Monoclinic In2Ga2AlSb2As3 from first principles

This crystal was modelled from In2Ga2AlSb5 (Cm; itself made from GaSb by substitution) by replacing 60% of the Sb by As in an ordered pattern.

VASP relaxed the cell in PBE, with PBE PAW potentials (Al, Ga_d, As, In_d, Sb), a 450 eV cutoff, Gaussian smearing of 0.02 eV. A copy was also relaxed with the machine-learned potential MACE-MPA-0.

Computing times, on virtual CPUs of a shared server
Method | k-points | One run
PBE (VASP) | 6×6×6 | 2.9 min on 4 CPUs
TPSS (VASP) | 6×6×6 | 5.9 min on 4 CPUs
B3LYP (VASP) | 3×3×3 | 8 min on 6 CPUs
MACE-MPA-0 | n/a | under 1 s on 1 CPU
One run is the wall time to compute the 10-atom cell from scratch, at fixed geometry with those k-points, plus any analysis of its bands, orbitals and charges, which differs between methods.

data_In2Ga2AlSb2As3
_symmetry_space_group_name_H-M 'Cm'
_symmetry_Int_Tables_number 8
_cell_length_a 14.309
_cell_length_b 4.32
_cell_length_c 10.535
_cell_angle_alpha 90
_cell_angle_beta 119.25
_cell_angle_gamma 90
loop_
_atom_site_label
_atom_site_fract_x
_atom_site_fract_y
_atom_site_fract_z
Al1 0.6093 0 0.4048
Ga1 0.1877 0 0.7802
Ga2 0.7946 0 0.1942
In1 0.0107 0 0.0138
In2 0.3974 0 0.6083
As1 0.6128 0 0.1707
As2 0.1905 0 0.5435
Sb1 0.7891 0 0.9365
Sb2 0.4025 0 0.3414
As3 0.0053 0 0.7565

Al has 3 As at 2.49 to 2.55 and 1 Sb at 2.70 Å; In has 3 As at 2.67 to 2.69 and 1 Sb at 2.85 to 2.86 Å.

Method | Formation energy (eV/atom) | Volume per atom (Å³) | Bulk modulus (GPa)
PBE | −0.242 | 28.41 | n/a
MACE-MPA-0 | −0.241 | 28.24 | 51

It has no band gap in PBE.

At 0 K, MACE-MPA-0 finds no imaginary vibration in a supercell of 80 atoms. Its PBE energy of mixing from In2Ga2AlSb5 and In2Ga2AlAs5 in the Cm structure is +4 meV/atom.